MoPt2Au2 (P-3m1)

MoPt2Au2 was derived from MoPd2Au2 (P-3m1) by replacing Pd by Pt.

Structure relaxed by r2SCAN in our DFT code. Relaxed separately: PBEsol (our DFT code), the machine-learned potential SevenNet-l3i5 and the hybrid HSE06 (our DFT code).

Computing times, on virtual CPUs of a shared AMD EPYC server
Method | k-points | One run
r2SCAN (our DFT code) | 14×14×3 | 41 s on 1 CPU
r2SCAN (VASP) | 14×14×3 | not given
PBEsol (our DFT code) | 14×14×3 | 20 s on 1 CPU
LAK (VASP) | 14×14×3 | not given
OFR2 (VASP) | 14×14×3 | not given
HSE06 (our DFT code) | 11×11×3 | 42 s on 4 CPUs
G0W0@PBEsol (VASP) | 12×12×2 | not given
SevenNet-l3i5 | n/a | under 1 s on 1 CPU
PBEsol+DMFT (w2dynamics) | 20×20×4 | not given
One run is the wall time to compute the 5-atom cell from scratch, at fixed geometry with those k-points, plus any analysis of its bands, orbitals and charges, which differs between methods. G0W0@PBEsol (VASP) takes its exchange and screening from every second k-point along each axis. DMFT's k-points and times are for primitive cells, which can have fewer atoms, and one run covers its bands and all the iterations of its loop.

HSE06 tends to make a metal's bands too wide and its moments too large, so a GGA is often nearer to measurement. The density of states is a broadened average over interpolated bands, and can be 20% or more from the value at the Fermi level itself.

Property | Method and value
Formation energy (eV/atom) | r2SCAN gives −0.086, PBEsol gives −0.094, SevenNet-l3i5 gives −0.065, HSE06 gives −0.081
Volume per atom (Å³) | r2SCAN gives 16.24, PBEsol gives 15.85, SevenNet-l3i5 gives 16.92, HSE06 gives 16.08
Bulk modulus (GPa) | PBEsol gives 221, SevenNet-l3i5 gives 185
Density of states at E_F (states/eV per atom) | r2SCAN gives 0.80, PBEsol gives 0.87, HSE06 gives 0.56
Shear modulus (GPa) | PBEsol gives 49, SevenNet-l3i5 gives 18
Debye temperature from elasticity (K) | PBEsol gives 219, SevenNet-l3i5 gives 136
Highest phonon at Γ (cm⁻¹) | r2SCAN gives 233, PBEsol gives 232, SevenNet-l3i5 gives 191, HSE06 gives 247

It has no band gap in r2SCAN, and the states at the Fermi level are mainly Pt d and Mo d. It has none in HSE06 either. Dynamical mean-field theory (PBEsol+DMFT in w2dynamics; U = 3.2 eV and J = 0.53 eV on Mo d) describes the paramagnet at 600 K. Such results depend on U and J. The paramagnet is a Fermi liquid. It has a mass enhancement of 1.1 and no large unscreened d moment.

At 0 K, r2SCAN finds no imaginary vibration at the zone centre, though SevenNet-l3i5 finds it unstable, with imaginary vibration in a supercell of 80 atoms (down to 117i cm⁻¹).

{"space_group": "P-3m1 (No. 164)", "abc_angstrom": [2.811, 2.811, 11.872], "angles": [90, 90, 120], "sites": [["Mo", "1a", 0, 0, 0], ["Pt", "2d", 0.3333, 0.6667, 0.1843], ["Au", "2d", 0.6667, 0.3333, 0.392]]}